Relaxed structures: Au2SnSb

In Au2SnSb, every Au atom was replaced by Cu or Ag. Each began in the structure of Au2SnSb, and the atoms and the lattice relaxed within its symmetry.

Au2SnSb (R-3m), relaxed in BEEF-vdW (VASP):
{"group": "R-3m", "cell": {"a": 4.161, "c": 19.814}, "sites": [["Au", "6c", 0, 0, 0.2487], ["Sb", "3b", 0, 0, 0.5], ["Sn", "3a", 0, 0, 0]]}

Au2SnSb (R-3m), relaxed in r2SCAN (our DFT code):
{"group": "R-3m", "cell": {"a": 4.041, "c": 19.58}, "sites": [["Au", "6c", 0, 0, 0.2499], ["Sb", "3b", 0, 0, 0.5], ["Sn", "3a", 0, 0, 0]]}

Au2SnSb (R-3m), relaxed in HSE06 (our DFT code):
{"group": "R-3m", "cell": {"a": 4.137, "c": 18.663}, "sites": [["Au", "6c", 0, 0, 0.2492], ["Sb", "3b", 0, 0, 0.5], ["Sn", "3a", 0, 0, 0]]}

Cu2SnSb (R-3m), unstable to distortion according to a learned potential, relaxed in BEEF-vdW (VASP):
{"group": "R-3m", "cell": {"a": 4.166, "c": 16.565}, "sites": [["Cu", "6c", 0, 0, 0.2421], ["Sb", "3b", 0, 0, 0.5], ["Sn", "3a", 0, 0, 0]]}

Cu2SnSb (R-3m), unstable to distortion according to a learned potential, relaxed in r2SCAN (our DFT code) (doubtful: it relaxed to a cell whose proportions differ from the given one's by over 8%):
{"group": "R-3m", "cell": {"a": 3.908, "c": 17.759}, "sites": [["Cu", "6c", 0, 0, 0.2464], ["Sb", "3b", 0, 0, 0.5], ["Sn", "3a", 0, 0, 0]]}

Cu2SnSb (R-3m), unstable to distortion according to a learned potential, relaxed in HSE06 (our DFT code):
{"group": "R-3m", "cell": {"a": 4.162, "c": 15.897}, "sites": [["Cu", "6c", 0, 0, 0.2394], ["Sb", "3b", 0, 0, 0.5], ["Sn", "3a", 0, 0, 0]]}

Ag2SnSb (R-3m), unstable to distortion according to a learned potential, relaxed in r2SCAN (our DFT code) (doubtful: it relaxed to a cell whose proportions differ from the given one's by over 8%):
{"group": "R-3m", "cell": {"a": 4.402, "c": 16.777}, "sites": [["Ag", "6c", 0, 0, 0.2474], ["Sb", "3b", 0, 0, 0.5], ["Sn", "3a", 0, 0, 0]]}

Cu2SnSb (R-3m), held on the lattice of Au2SnSb, relaxed in PBEsol (our DFT code):
{"group": "R-3m", "cell": {"a": 4.01, "c": 19.427}, "sites": [["Cu", "6c", 0, 0, 0.2431], ["Sb", "3b", 0, 0, 0.5], ["Sn", "3a", 0, 0, 0]]}

Cu2SnSb (R-3m), held on the lattice of Au2SnSb, relaxed in BEEF-vdW (VASP):
{"group": "R-3m", "cell": {"a": 4.161, "c": 19.814}, "sites": [["Cu", "6c", 0, 0, 0.2403], ["Sb", "3b", 0, 0, 0.5], ["Sn", "3a", 0, 0, 0]]}

Cu2SnSb (R-3m), held on the lattice of Au2SnSb, relaxed in r2SCAN (our DFT code):
{"group": "R-3m", "cell": {"a": 4.041, "c": 19.581}, "sites": [["Cu", "6c", 0, 0, 0.2425], ["Sb", "3b", 0, 0, 0.5], ["Sn", "3a", 0, 0, 0]]}

Cu2SnSb (R-3m), held on the lattice of Au2SnSb, relaxed in HSE06 (our DFT code):
{"group": "R-3m", "cell": {"a": 4.137, "c": 18.668}, "sites": [["Cu", "6c", 0, 0, 0.2373], ["Sb", "3b", 0, 0, 0.5], ["Sn", "3a", 0, 0, 0]]}
